Computed properties of Zn2C (P42/mnm)

Zn2C was derived from Cu2C (Pnnm; itself made from Fe2C by substitution) by replacing Cu by Zn.

Structure relaxed by r2SCAN in the program VASP. Relaxed separately: PBEsol (GPAW) and the machine-learned potential PET-MAD-S 1.6.

Computing times, on virtual CPUs of a shared Intel Xeon server
Method | k-points | One run
r2SCAN (VASP) | 8×8×11 | not given
r2SCAN (GPAW) | 8×8×11 | 3.1 min on 8 CPUs
PBEsol (GPAW) | 8×8×11 | 5.2 min on 2 CPUs
r2SCAN+D4 (VASP) | 8×8×11 | not given
PET-MAD-S 1.6 | n/a | under 1 s on 1 CPU
One run is the wall time to compute the 6-atom cell from scratch, at fixed geometry with those k-points, plus any analysis of its bands, orbitals and charges, which differs between methods.

The formation energy's elemental references include diamond-cubic C. The density of states is a broadened average over interpolated bands, and can be 20% or more from the value at the Fermi level itself.

{"space_group": "P42/mnm (No. 136)", "abc_angstrom": [4.754, 4.754, 3.312], "angles": [90, 90, 90], "sites": [["C", "2a", 0, 0, 0], ["Zn", "4g", 0.301, 0.699, 0]]}

Method | Formation energy (eV/atom) | Volume per atom (Å³) | Bulk modulus (GPa) | Density of states at E_F (states/eV per atom)
r2SCAN | 0.550 | 12.47 | n/a | 0.08
PBEsol | 0.632 | 12.17 | n/a | 0.10
PET-MAD-S 1.6 | 0.534 | 12.36 | 132 | n/a

It has no band gap in r2SCAN, and the states at the Fermi level are mainly C p, Zn d and Zn p.

At 0 K, PET-MAD-S 1.6 finds no imaginary vibration in a supercell of 48 atoms. In r2SCAN it is unstable against its elements.